Cubic HgZn2In from first principles

HgZn2In was built from HgZn2Pb (F-43m; itself made from LiIn by substitution) by replacing Pb by In.

How was it computed?
The geometry is from PBEsol (GPAW, 550 eV cutoff) under symmetry constraints. Values from the machine-learned potential PET-OMat-S and PBE (VASP) follow a separate relaxation.

Computing times, on virtual CPUs of a shared server
Method | k-points | One run
PBEsol (GPAW) | 10×10×10 | 3 min on 2 CPUs
PBE (VASP) | 10×10×10 | not given
PET-OMat-S | n/a | under 1 s on 1 CPU
One run is the wall time to compute the 4-atom cell from scratch, at fixed geometry with those k-points, plus any analysis of its bands, orbitals and charges, which differs between methods.

A machine-learned potential finds that this structure, once disturbed, distorts and gains at least 84 meV per atom. The density of states is a broadened average over interpolated bands, and can be 20% or more from the value at the Fermi level itself. The Fermi velocity is from interpolated bands, which at times puts it 10 to 20% too low.

What does the calculation predict?
Property | PBEsol | PET-OMat-S | PBE
Formation energy (eV/atom) | 0.181 | 0.144 | 0.167
Volume per atom (Å³) | 19.84 | 22.30 | 21.82
Density of states at E_F (states/eV per atom) | 0.36 | n/a | 0.36
Highest phonon at Γ (cm⁻¹) | n/a | 83 | n/a
Mean Fermi velocity (10⁵ m/s) | 16.1 | n/a | 15.4

It has no band gap in PBEsol.

What is known of its stability?
At 0 K, local-orbital LDA in the program CP2K finds no imaginary vibration at the zone centre, though PET-OMat-S finds almost no stiffness against one strain. In PBEsol it is unstable against its elements.

Where are the atoms?
The crystal is cubic (F-43m). Its primitive cell in fractional coordinates:
a, b, c = 4.824, 4.824, 4.824 Å; α, β, γ = 60°, 60°, 60°
Zn 0.5 0.5 0.5
Zn 0.25 0.25 0.25
Hg 0.75 0.75 0.75
In 0 0 0